Relaxed structures: SnSiC2

In SnSiC2, every Sn atom was replaced by Ge or Pb. Each began in the structure of SnSiC2, and the atoms and the lattice relaxed within its symmetry.

PbSiC2 (P3m1), held on the lattice of SnSiC2, relaxed in PBE (VASP):
{"group": "P3m1", "cell": {"a": 3.347, "c": 11.035}, "sites": [["C", "1a", 0, 0, 0.2865], ["C", "1b", "1/3", "2/3", 0.7161], ["C", "1c", "2/3", "1/3", 0.005], ["C", "1c", "2/3", "1/3", 0.502], ["Pb", "1b", "1/3", "2/3", 0.9203], ["Pb", "1c", "2/3", "1/3", 0.2016], ["Si", "1a", 0, 0, 0.4509], ["Si", "1c", "2/3", "1/3", 0.6696]]}
